Relaxed structures: In4GaPSb4

In In4GaPSb4, every Ga atom was replaced by B or Al. Each began in the structure of In4GaPSb4, and the atoms and the lattice relaxed within its symmetry.

In4GaPSb4 (R3m), relaxed in r2SCAN (our DFT code):
{"group": "R3m", "cell": {"a": 4.498, "c": 55.181}, "sites": [["Ga", "3a", 0, 0, 0.0036], ["In", "3a", 0, 0, 0.2005], ["In", "3a", 0, 0, 0.3941], ["In", "3a", 0, 0, 0.6037], ["In", "3a", 0, 0, 0.7972], ["P", "3a", 0, 0, 0.3477], ["Sb", "3a", 0, 0, 0.1493], ["Sb", "3a", 0, 0, 0.5525], ["Sb", "3a", 0, 0, 0.7462], ["Sb", "3a", 0, 0, 0.9554]]}

In4GaPSb4 (R3m), relaxed in HISS (our DFT code):
{"group": "R3m", "cell": {"a": 4.461, "c": 54.754}, "sites": [["Ga", "3a", 0, 0, 0.0035], ["In", "3a", 0, 0, 0.2004], ["In", "3a", 0, 0, 0.3942], ["In", "3a", 0, 0, 0.6036], ["In", "3a", 0, 0, 0.7973], ["P", "3a", 0, 0, 0.3478], ["Sb", "3a", 0, 0, 0.1493], ["Sb", "3a", 0, 0, 0.5524], ["Sb", "3a", 0, 0, 0.7463], ["Sb", "3a", 0, 0, 0.9552]]}

In4GaPSb4 (R3m), relaxed in HSE06 (our DFT code):
{"group": "R3m", "cell": {"a": 4.492, "c": 55.138}, "sites": [["Ga", "3a", 0, 0, 0.0035], ["In", "3a", 0, 0, 0.2004], ["In", "3a", 0, 0, 0.3942], ["In", "3a", 0, 0, 0.6035], ["In", "3a", 0, 0, 0.7973], ["P", "3a", 0, 0, 0.3478], ["Sb", "3a", 0, 0, 0.1493], ["Sb", "3a", 0, 0, 0.5524], ["Sb", "3a", 0, 0, 0.7463], ["Sb", "3a", 0, 0, 0.9552]]}

In4GaPSb4 (R3m), relaxed in vdW-DF-cx (SIESTA):
{"group": "R3m", "cell": {"a": 4.517, "c": 55.46}, "sites": [["Ga", "3a", 0, 0, 0.0042], ["In", "3a", 0, 0, 0.2004], ["In", "3a", 0, 0, 0.3938], ["In", "3a", 0, 0, 0.6037], ["In", "3a", 0, 0, 0.797], ["P", "3a", 0, 0, 0.3474], ["Sb", "3a", 0, 0, 0.1493], ["Sb", "3a", 0, 0, 0.5525], ["Sb", "3a", 0, 0, 0.7461], ["Sb", "3a", 0, 0, 0.9555]]}

In4BPSb4 (R3m), unstable to distortion according to a learned potential, relaxed in HSE06 (our DFT code):
{"group": "R3m", "cell": {"a": 4.413, "c": 54.113}, "sites": [["B", "3a", 0, 0, 0.0014], ["In", "3a", 0, 0, 0.2016], ["In", "3a", 0, 0, 0.3907], ["In", "3a", 0, 0, 0.6069], ["In", "3a", 0, 0, 0.7962], ["P", "3a", 0, 0, 0.3439], ["Sb", "3a", 0, 0, 0.1498], ["Sb", "3a", 0, 0, 0.555], ["Sb", "3a", 0, 0, 0.7446], ["Sb", "3a", 0, 0, 0.9599]]}

In4AlPSb4 (R3m), relaxed in r2SCAN (our DFT code):
{"group": "R3m", "cell": {"a": 4.485, "c": 55.253}, "sites": [["Al", "3a", 0, 0, 0.9963], ["In", "3a", 0, 0, 0.2028], ["In", "3a", 0, 0, 0.3964], ["In", "3a", 0, 0, 0.606], ["In", "3a", 0, 0, 0.7996], ["P", "3a", 0, 0, 0.6526], ["Sb", "3a", 0, 0, 0.0445], ["Sb", "3a", 0, 0, 0.2538], ["Sb", "3a", 0, 0, 0.4475], ["Sb", "3a", 0, 0, 0.8506]]}

In4AlPSb4 (R3m), relaxed in HISS (our DFT code):
{"group": "R3m", "cell": {"a": 4.453, "c": 54.788}, "sites": [["Al", "3a", 0, 0, 0.9964], ["In", "3a", 0, 0, 0.2026], ["In", "3a", 0, 0, 0.3966], ["In", "3a", 0, 0, 0.6058], ["In", "3a", 0, 0, 0.7996], ["P", "3a", 0, 0, 0.6524], ["Sb", "3a", 0, 0, 0.0447], ["Sb", "3a", 0, 0, 0.2537], ["Sb", "3a", 0, 0, 0.4476], ["Sb", "3a", 0, 0, 0.8507]]}

In4AlPSb4 (R3m), relaxed in HSE06 (our DFT code):
{"group": "R3m", "cell": {"a": 4.48, "c": 55.152}, "sites": [["Al", "3a", 0, 0, 0.0037], ["In", "3a", 0, 0, 0.2004], ["In", "3a", 0, 0, 0.3941], ["In", "3a", 0, 0, 0.6035], ["In", "3a", 0, 0, 0.7973], ["P", "3a", 0, 0, 0.3475], ["Sb", "3a", 0, 0, 0.1493], ["Sb", "3a", 0, 0, 0.5525], ["Sb", "3a", 0, 0, 0.7463], ["Sb", "3a", 0, 0, 0.9554]]}

In4AlPSb4 (R3m), relaxed in vdW-DF-cx (SIESTA):
{"group": "R3m", "cell": {"a": 4.502, "c": 55.473}, "sites": [["Al", "3a", 0, 0, 0.0041], ["In", "3a", 0, 0, 0.2004], ["In", "3a", 0, 0, 0.3938], ["In", "3a", 0, 0, 0.6037], ["In", "3a", 0, 0, 0.7971], ["P", "3a", 0, 0, 0.3471], ["Sb", "3a", 0, 0, 0.1493], ["Sb", "3a", 0, 0, 0.5526], ["Sb", "3a", 0, 0, 0.7461], ["Sb", "3a", 0, 0, 0.9557]]}
